Relaxed structures: MoSeS

A uniaxial stress strained MoSeS along [11-20]. Positive strain is tensile. Indices refer to the conventional cell of the ordered crystal (P-3m1). The atoms and the rest of the lattice relaxed, so that the only stress is the imposed one.

MoSeS (P-3m1), -0.5% uniaxial strain along [11-20], relaxed in r2SCAN+D3(BJ) (VASP):
{"group": "C2/m", "cell": {"a": 5.606, "b": 3.217, "c": 25.358, "beta": 90.0}, "sites": [["Mo", "4i", 0.1666, 0.5, 0.6295], ["Mo", "4i", 0.1666, 0.5, 0.1207], ["S", "4i", 0.1664, 0.5, 0.8188], ["S", "4i", 0.1664, 0.5, 0.9399], ["Se", "4i", 0.1663, 0.5, 0.3041], ["Se", "4i", 0.1663, 0.5, 0.437]]}

MoSeS (P-3m1), -0.5% uniaxial strain along [11-20], relaxed in rev-vdW-DF2 (VASP):
{"group": "C2/m", "cell": {"a": 5.605, "b": 3.216, "c": 25.385, "beta": 90.0}, "sites": [["Mo", "4i", 0.1667, 0.5, 0.6296], ["Mo", "4i", 0.1668, 0.5, 0.1205], ["S", "4i", 0.1662, 0.5, 0.8184], ["S", "4i", 0.1662, 0.5, 0.9405], ["Se", "4i", 0.1662, 0.5, 0.3033], ["Se", "4i", 0.1662, 0.5, 0.4376]]}

MoSeS (P-3m1), -1% uniaxial strain along [11-20], relaxed in r2SCAN+D3(BJ) (VASP):
{"group": "C2/m", "cell": {"a": 5.613, "b": 3.201, "c": 25.379, "beta": 90.0}, "sites": [["Mo", "4i", 0.1667, 0.5, 0.3705], ["Mo", "4i", 0.1669, 0.5, 0.8793], ["S", "4i", 0.1658, 0.5, 0.0601], ["S", "4i", 0.1658, 0.5, 0.1813], ["Se", "4i", 0.1658, 0.5, 0.563], ["Se", "4i", 0.1658, 0.5, 0.6959]]}

MoSeS (P-3m1), -1% uniaxial strain along [11-20], relaxed in rev-vdW-DF2 (VASP):
{"group": "C2/m", "cell": {"a": 5.611, "b": 3.2, "c": 25.407, "beta": 90.0}, "sites": [["Mo", "4i", 0.1667, 0.5, 0.3704], ["Mo", "4i", 0.1669, 0.5, 0.8795], ["S", "4i", 0.1658, 0.5, 0.0595], ["S", "4i", 0.1658, 0.5, 0.1816], ["Se", "4i", 0.1657, 0.5, 0.5624], ["Se", "4i", 0.1658, 0.5, 0.6968]]}

MoSeS (P-3m1), -1.5% uniaxial strain along [11-20], relaxed in r2SCAN+D3(BJ) (VASP):
{"group": "C2/m", "cell": {"a": 5.62, "b": 3.184, "c": 25.4, "beta": 90.0}, "sites": [["Mo", "4i", 0.1668, 0.5, 0.3705], ["Mo", "4i", 0.1671, 0.5, 0.8793], ["S", "4i", 0.1653, 0.5, 0.0601], ["S", "4i", 0.1654, 0.5, 0.1813], ["Se", "4i", 0.1653, 0.5, 0.563], ["Se", "4i", 0.1653, 0.5, 0.6959]]}

MoSeS (P-3m1), -1.5% uniaxial strain along [11-20], relaxed in rev-vdW-DF2 (VASP):
{"group": "C2/m", "cell": {"a": 5.618, "b": 3.184, "c": 25.429, "beta": 90.0}, "sites": [["Mo", "4i", 0.1667, 0.5, 0.3704], ["Mo", "4i", 0.167, 0.5, 0.8795], ["S", "4i", 0.1653, 0.5, 0.0594], ["S", "4i", 0.1654, 0.5, 0.1816], ["Se", "4i", 0.1653, 0.5, 0.5624], ["Se", "4i", 0.1653, 0.5, 0.6968]]}

MoSeS (P-3m1), -1.5% uniaxial strain along [11-20], other dimensions held, relaxed in r2SCAN+D3(BJ) (VASP):
{"group": "C2/m", "cell": {"a": 5.6, "b": 3.184, "c": 25.344, "beta": 90.0}, "sites": [["Mo", "4i", 0.1667, 0.5, 0.3705], ["Mo", "4i", 0.167, 0.5, 0.8794], ["S", "4i", 0.1656, 0.5, 0.0598], ["S", "4i", 0.1656, 0.5, 0.1814], ["Se", "4i", 0.1656, 0.5, 0.5628], ["Se", "4i", 0.1656, 0.5, 0.6962]]}

MoSeS (P-3m1), -1.5% uniaxial strain along [11-20], other dimensions held, relaxed in rev-vdW-DF2 (VASP):
{"group": "C2/m", "cell": {"a": 5.599, "b": 3.184, "c": 25.364, "beta": 90.0}, "sites": [["Mo", "4i", 0.1668, 0.5, 0.3704], ["Mo", "4i", 0.1669, 0.5, 0.8795], ["S", "4i", 0.1656, 0.5, 0.0592], ["S", "4i", 0.1656, 0.5, 0.1818], ["Se", "4i", 0.1655, 0.5, 0.5621], ["Se", "4i", 0.1655, 0.5, 0.6971]]}
